Relaxed structures: Zr3PdAu2Zn3

One point defect at a time was put into Zr3PdAu2Zn3: Zr vacancy; Zn interstitial; H interstitial. The perfect cell has 27 atoms. Its lattice was held, and the atoms relaxed.

A neutral Zr vacancy in Zr3PdAu2Zn3 (P-62m), 27-atom cell, relaxed in PBEsol:
{"group": "Amm2", "cell": {"a": 9.748, "b": 12.876, "c": 7.434}, "sites": [["Au", "4e", 0.5, 0.1651, 0.4991], ["Au", "8f", 0.1611, 0.1628, 0.4981], ["Pd", "2a", 0, 0, 0.9958], ["Pd", "4c", 0.3332, 0, 0.0053], ["Zn", "2b", 0.5, 0, 0.7222], ["Zn", "4c", 0.1674, 0, 0.7204], ["Zn", "4e", 0.5, 0.1402, 0.1394], ["Zn", "8f", 0.1625, 0.1382, 0.1409], ["Zr", "4c", 0.3258, 0, 0.3812], ["Zr", "4d", 0, 0.1918, 0.8107], ["Zr", "8f", 0.33, 0.1884, 0.8104]]}

A neutral Zn interstitial in Zr3PdAu2Zn3 (P-62m), 27-atom cell, relaxed in PBEsol:
{"group": "P31m", "cell": {"a": 7.434, "c": 9.748}, "sites": [["Au", "2b", "1/3", "2/3", 0.1634], ["Au", "2b", "1/3", "2/3", 0.4862], ["Au", "2b", "1/3", "2/3", 0.8274], ["Pd", "1a", 0, 0, 0.4126], ["Pd", "1a", 0, 0, 0.6736], ["Pd", "1a", 0, 0, 0.9387], ["Zn", "1a", 0, 0, 0.1772], ["Zn", "3c", 0, 0.304, 0.8175], ["Zn", "3c", 0, 0.3077, 0.511], ["Zn", "3c", 0, 0.3123, 0.144], ["Zr", "3c", 0, 0.6356, 0.6591], ["Zr", "3c", 0, 0.6395, 0.9899], ["Zr", "3c", 0, 0.6437, 0.3265]]}

A neutral H interstitial in Zr3PdAu2Zn3 (P-62m), 27-atom cell, relaxed in PBEsol:
{"group": "Amm2", "cell": {"a": 9.748, "b": 12.876, "c": 7.434}, "sites": [["Au", "4d", 0, 0.1688, 0.502], ["Au", "8f", 0.3351, 0.1665, 0.4991], ["H", "2a", 0, 0, 0.2312], ["Pd", "2b", 0.5, 0, 0.0007], ["Pd", "4c", 0.1873, 0, 0.9932], ["Zn", "2a", 0, 0, 0.7327], ["Zn", "4c", 0.3397, 0, 0.7125], ["Zn", "4d", 0, 0.1362, 0.1321], ["Zn", "8f", 0.3361, 0.1422, 0.1421], ["Zr", "2b", 0.5, 0, 0.3723], ["Zr", "4c", 0.1657, 0, 0.3784], ["Zr", "4e", 0.5, 0.1859, 0.8136], ["Zr", "8f", 0.169, 0.1891, 0.8096]]}
